Relaxed structures: BiSb3Te6

Sheets with different numbers of layers were taken from layered BiSb3Te6, stacked as in the bulk. Each sheet stands free in vacuum, and its atoms and in-plane lattice relaxed.

BiSb3Te6 (Cm), relaxed in PBE+D3(BJ):
{"group": "Cm", "cell": {"a": 15.332, "b": 4.263, "c": 9.619, "beta": 94.32}, "sites": [["Bi", "2a", 0.0202, 0, 0.7946], ["Sb", "2a", 0.2312, 0, 0.1993], ["Sb", "2a", 0.2703, 0.5, 0.8006], ["Sb", "2a", 0.4791, 0.5, 0.2101], ["Te", "2a", 0.0713, 0.5, 0.3705], ["Te", "2a", 0.1374, 0.5, 0.9985], ["Te", "2a", 0.1747, 0, 0.6252], ["Te", "2a", 0.3276, 0.5, 0.3715], ["Te", "2a", 0.3641, 0, 0.0031], ["Te", "2a", 0.4241, 0, 0.6266]]}

A sheet of BiSb3Te6 (Cm), 1 layer, relaxed in PBE+D3(BJ):
10
Lattice="4.2914 0 0 -2.1457 11.9454 0 0 0 16.4199" pbc="T T F"
Te 0 8.524 6.178
Bi 2.146 10.493 6.569
Te 2.146 1.249 6.71
Te 2.146 5.788 7.026
Sb 0 3.652 7.056
Sb 2.146 0.896 9.476
Te 2.146 10.685 9.528
Te 0 3.282 9.806
Sb 2.146 6.015 9.879
Te 0 7.924 10.097

A sheet of BiSb3Te6 (Cm), 2 layers, relaxed in PBE+D3(BJ):
20
Lattice="4.286 0 0 -2.143 11.8768 0 0 0 22.6303" pbc="T T F"
Te 0 8.286 6.396
Bi 2.143 10.295 6.702
Te 2.143 1.054 6.9
Sb 0 3.349 6.877
Te 2.143 5.507 6.941
Te 0 3.074 9.725
Te 2.143 10.476 9.681
Sb 2.143 0.755 9.77
Sb 2.143 5.711 9.782
Te 0 7.7 9.943
Te 0 1.265 12.69
Bi 2.143 3.35 12.879
Sb 2.143 8.28 12.931
Te 0 5.951 12.977
Te 0 10.408 13.041
Te 2.143 3.512 15.814
Sb 0 5.694 15.826
Te 2.143 7.987 15.782
Sb 0 10.605 15.932
Te 0 0.663 16.167
